Relaxed structures: HfZrO4

In HfZrO4, one Hf atom in 4 was replaced by Sc, Y or Ta. All runs used one cell of 24 atoms, in which the atoms and the lattice relaxed.

Sc substituting for Hf in HfZrO4 (P-4m2), 1 in 4, relaxed in PBEsol (VASP):
{"group": "I-4m2", "cell": {"a": 7.181, "c": 10.21}, "sites": [["Hf", "2b", 0, 0, 0.5], ["Hf", "4f", 0, 0.5, 0.0004], ["O", "8i", 0, 0.2452, 0.6474], ["O", "8i", 0, 0.2495, 0.4009], ["O", "8i", 0, 0.2533, 0.8978], ["O", "8i", 0, 0.257, 0.1497], ["Sc", "2a", 0, 0, 0], ["Zr", "8h", 0.2498, 0.2502, 0.75]]}

Y substituting for Hf in HfZrO4 (P-4m2), 1 in 4, relaxed in PBEsol (VASP):
{"group": "I-4m2", "cell": {"a": 7.242, "c": 10.265}, "sites": [["Hf", "2b", 0, 0, 0.5], ["Hf", "4f", 0, 0.5, 0.003], ["O", "8i", 0, 0.2232, 0.6474], ["O", "8i", 0, 0.2475, 0.1498], ["O", "8i", 0, 0.2575, 0.4015], ["O", "8i", 0, 0.2728, 0.889], ["Y", "2a", 0, 0, 0], ["Zr", "8h", 0.2482, 0.2518, 0.75]]}

Ta substituting for Hf in HfZrO4 (P-4m2), 1 in 4, spin-polarized, relaxed in PBEsol (VASP):
{"group": "I-4m2", "cell": {"a": 7.153, "c": 10.22}, "sites": [["Hf", "2b", 0, 0, 0.5], ["Hf", "4f", 0, 0.5, 0.0009], ["O", "8i", 0, 0.2364, 0.8997], ["O", "8i", 0, 0.238, 0.3953], ["O", "8i", 0, 0.2708, 0.1438], ["O", "8i", 0, 0.2731, 0.6455], ["Ta", "2a", 0, 0, 0], ["Zr", "8h", 0.2491, 0.2509, 0.25]]}
